Relaxed structures: Sr3Zn8Ga3

One point defect at a time was put into Sr3Zn8Ga3: Zn vacancy (6-fold site); Ga vacancy (4-fold site); B interstitial. The perfect cell has 28 atoms. Its lattice was held, and the atoms relaxed.

Sr3Zn8Ga3 (C2/m), relaxed in r2SCAN:
{"group": "C2/m", "cell": {"a": 13.799, "b": 9.811, "c": 4.398, "beta": 108.59}, "sites": [["Ga", "2b", 0, 0.5, 0], ["Ga", "4h", 0, 0.2802, 0.5], ["Sr", "2a", 0, 0, 0], ["Sr", "4i", 0.1929, 0.5, 0.6929], ["Zn", "8j", 0.1318, 0.2796, 0.132], ["Zn", "8j", 0.1678, 0.1414, 0.6682]]}

Sr3Zn8Ga3 (C2/m), relaxed in PBEsol:
{"group": "C2/m", "cell": {"a": 13.715, "b": 9.633, "c": 4.382, "beta": 108.63}, "sites": [["Ga", "2b", 0, 0.5, 0], ["Ga", "4h", 0, 0.2835, 0.5], ["Sr", "2a", 0, 0, 0], ["Sr", "4i", 0.1933, 0.5, 0.6933], ["Zn", "8j", 0.1336, 0.2795, 0.1334], ["Zn", "8j", 0.1674, 0.1399, 0.6671]]}

A neutral Zn vacancy (6-fold site) in Sr3Zn8Ga3 (C2/m), 28-atom cell, relaxed in r2SCAN:
27
Lattice="-2.1991 4.9053 6.5395 -2.1991 -4.9053 6.5395 8.7962 0 0" pbc="T T T"
Sr 4.358 0.096 0.131
Zn 6.61 -1.47 2.246
Zn 6.633 1.411 2.191
Zn 2.178 1.488 2.217
Zn 2.187 -1.524 2.27
Sr 0.001 0.019 4.004
Sr 4.393 -0.001 4.012
Zn 6.56 2.202 4.738
Zn 2.228 2.281 4.73
Zn 6.603 -2.188 4.828
Zn 2.195 -2.103 4.935
Ga 2.183 0.208 6.421
Ga -0.038 -2.172 6.47
Ga 4.443 -2.209 6.488
Ga 6.602 0.018 6.489
Ga 0.033 2.135 6.514
Ga 4.375 2.104 6.591
Sr -2.129 4.855 6.569
Zn -2.197 -2.124 8.152
Zn -2.216 2.055 8.265
Zn 2.21 2.122 8.297
Sr 4.294 -0.165 9.003
Sr 0.082 -0.111 9.002
Zn -2.207 1.371 10.827
Zn -2.185 -1.343 10.883
Zn 2.204 1.381 10.871
Zn 2.174 -1.267 11.137

A neutral Zn vacancy (6-fold site) in Sr3Zn8Ga3 (C2/m), 28-atom cell, relaxed in PBEsol:
27
Lattice="-2.1909 4.8166 6.4979 -2.1909 -4.8166 6.4979 8.7635 0 0" pbc="T T T"
Sr 0.044 -0.002 0.022
Zn 2.192 -1.412 2.188
Zn 6.572 -1.407 2.208
Zn 2.193 1.443 2.211
Zn 6.585 1.393 2.182
Sr 0 0.018 3.96
Sr 4.379 0.001 3.984
Zn 2.181 -2.133 4.729
Zn 6.549 2.151 4.736
Zn 6.581 -2.143 4.753
Zn 2.206 2.186 4.766
Ga -0.008 -2.058 6.449
Ga 2.173 0.022 6.414
Ga 4.395 -2.081 6.46
Ga 6.582 -0.012 6.465
Ga 4.381 2.038 6.548
Ga 0.012 2.081 6.473
Sr 2.164 -4.685 6.613
Zn -2.186 -2.082 8.19
Zn -2.198 2.058 8.239
Zn 2.195 2.079 8.2
Sr 0.077 -0.091 8.985
Sr 4.289 -0.133 8.982
Zn -2.177 -1.321 10.822
Zn -2.206 1.328 10.788
Zn 2.203 1.353 10.812
Zn 2.165 -1.282 11.029

A neutral B interstitial in Sr3Zn8Ga3 (C2/m), 28-atom cell, relaxed in r2SCAN:
29
Lattice="-2.1991 4.9053 6.5395 -2.1991 -4.9053 6.5395 8.7962 0 0" pbc="T T T"
Sr 4.405 -0.024 0.177
Sr -0.014 0.119 0.269
Zn 6.562 -1.163 2.317
Zn 2.226 -1.312 2.396
Zn 2.221 1.248 2.393
Zn 6.601 1.381 2.357
Sr 4.486 0.128 4.42
Zn 6.649 -2.49 4.479
Sr -0.073 -0.081 4.491
Zn 2.022 2.476 4.647
Zn 6.923 2.568 4.644
Zn 2.198 -2.312 4.758
Ga 4.162 -2.303 6.627
Ga 0.035 2.537 6.589
Ga 0.242 -2.338 6.728
Ga 2.231 -0.394 6.701
Zn -2.195 -1.393 6.845
Ga -2.258 1.149 6.788
Ga 4.181 2.328 6.752
Zn 2.17 -2.27 8.61
Zn 2.241 2.268 8.621
Sr 4.501 -0.081 9.026
Sr -0.08 0.057 8.999
Zn -2.278 2.417 9.021
Zn -2.136 -2.363 9.364
Zn 2.248 -1.363 11.04
Zn 2.188 1.219 10.995
Zn -2.155 1.013 11.205
B -2.106 -1.169 11.279

A neutral B interstitial in Sr3Zn8Ga3 (C2/m), 28-atom cell, relaxed in PBEsol:
29
Lattice="-2.1909 4.8166 6.4979 -2.1909 -4.8166 6.4979 8.7635 0 0" pbc="T T T"
Sr 4.386 -0.03 0.173
Sr -0.009 0.065 0.275
Zn 6.527 -1.185 2.271
Zn 6.587 1.361 2.309
Zn 2.224 -1.29 2.389
Zn 2.227 1.237 2.367
Sr 4.501 0.11 4.339
Sr -0.096 -0.086 4.432
Zn 6.63 -2.453 4.48
Zn 6.908 2.519 4.611
Zn 2.035 2.346 4.664
Zn 2.18 -2.229 4.763
Ga 4.101 -2.195 6.581
Ga 2.206 -0.066 6.643
Ga 0.093 2.403 6.572
Ga 0.254 -2.261 6.678
Ga -2.262 1.119 6.744
Ga 4.094 2.209 6.672
Zn -2.196 -1.392 6.829
Zn 2.173 -2.175 8.504
Zn 2.203 2.17 8.544
Sr 4.488 -0.065 8.987
Sr -0.096 0.03 8.989
Zn -2.251 2.356 8.982
Zn -2.119 -2.313 9.302
Zn 2.175 1.219 10.935
Zn 2.254 -1.339 10.956
B -2.07 -1.185 11.229
Zn -2.154 0.972 11.159
